Crystal record: AgSbSe (Pnma)

The starting structure is a calculated one from the Alexandria database (agm002185605).

Method
Structure relaxed by r2SCAN in our DFT code. Also run on that structure: the hybrid HSE06 (VASP). Relaxed separately: PBEsol (our DFT code).

Computing times, on virtual CPUs of a shared AMD EPYC server
Method | k-points | One run
r2SCAN (our DFT code) | 2×6×4 | 84 s on 1 CPU
r2SCAN (VASP) | 2×6×4 | not given
PBEsol (our DFT code) | 2×6×4 | 71 s on 1 CPU
MS-B86bl (VASP) | 2×6×4 | not given
r2SCAN+rVV10+SOC (our DFT code) | 2×6×4 | 2.3 min on 4 CPUs
HSE06 (VASP) | 2×5×3 | not given
HISS+SOC (our DFT code) | 2×5×3 | 3.2 min on 12 CPUs
One run is the wall time to compute the 12-atom cell from scratch, at fixed geometry with those k-points, plus any analysis of its bands, orbitals and charges, which differs between methods. Semilocal runs correct the energies, forces and stresses of HSE06 (VASP) and HISS+SOC (our DFT code) for a coarse k-mesh, and a single run's time leaves them out.

Spin-orbit coupling is left out of the properties listed below, though the crystal holds Sb. The HSE06 k-mesh is coarse, which can put its gap about 0.1 eV off.

Structure
The crystal is orthorhombic (Pnma). Its primitive cell in fractional coordinates:
a, b, c = 12.83, 4.337, 6.368 Å; α, β, γ = 90°, 90°, 90°
Se 0.3334 0.25 0.313
Se 0.6666 0.75 0.687
Se 0.1666 0.75 0.813
Se 0.8334 0.25 0.187
Ag 0.1722 0.25 0.05
Ag 0.8278 0.75 0.95
Ag 0.3278 0.75 0.55
Ag 0.6722 0.25 0.45
Sb 0.0161 0.25 0.3521
Sb 0.9839 0.75 0.6479
Sb 0.4839 0.75 0.8521
Sb 0.5161 0.25 0.1479

Properties
Property | Method and value
Band gap (eV) | r2SCAN gives 0.18, HSE06 gives 0.62, PBEsol gives 0.00
Formation energy (eV/atom) | r2SCAN gives −0.130, PBEsol gives −0.041
Volume per atom (Å³) | r2SCAN gives 29.53, PBEsol gives 28.47
Bulk modulus (GPa) | PBEsol gives 45
Harmonic-mean electron mass (m_e) | HSE06 gives 0.073
Harmonic-mean hole mass (m_e) | HSE06 gives 0.17

The r2SCAN gap is so narrow that the bands may be crossed or inverted. The hybrid HISS+SOC in our DFT code disagrees on the harmonic-mean electron mass, giving 0.402 m_e.

Stability
At 0 K, PBEsol finds no imaginary vibration at the zone centre, though the machine-learned potential PET-OMAD-S+D3(BJ) finds it unstable against strain.